Relaxed structures: Ba2Hf7O16

In Ba2Hf7O16, every O atom was replaced by S or Se. Each began in the structure of Ba2Hf7O16, and the atoms and the lattice relaxed within its symmetry.

Ba2Hf7O16 (R-3), relaxed in PBEsol (Quantum ESPRESSO):
{"group": "R-3", "cell": {"a": 6.413, "c": 26.947}, "sites": [["Ba", "6c", 0, 0, 0.3339], ["Hf", "3a", 0, 0, 0], ["Hf", "18f", 0.0027, 0.3682, 0.8835], ["O", "6c", 0, 0, 0.234], ["O", "6c", 0, 0, 0.4325], ["O", "18f", 0.0049, 0.268, 0.955], ["O", "18f", 0.0121, 0.2862, 0.1372]]}
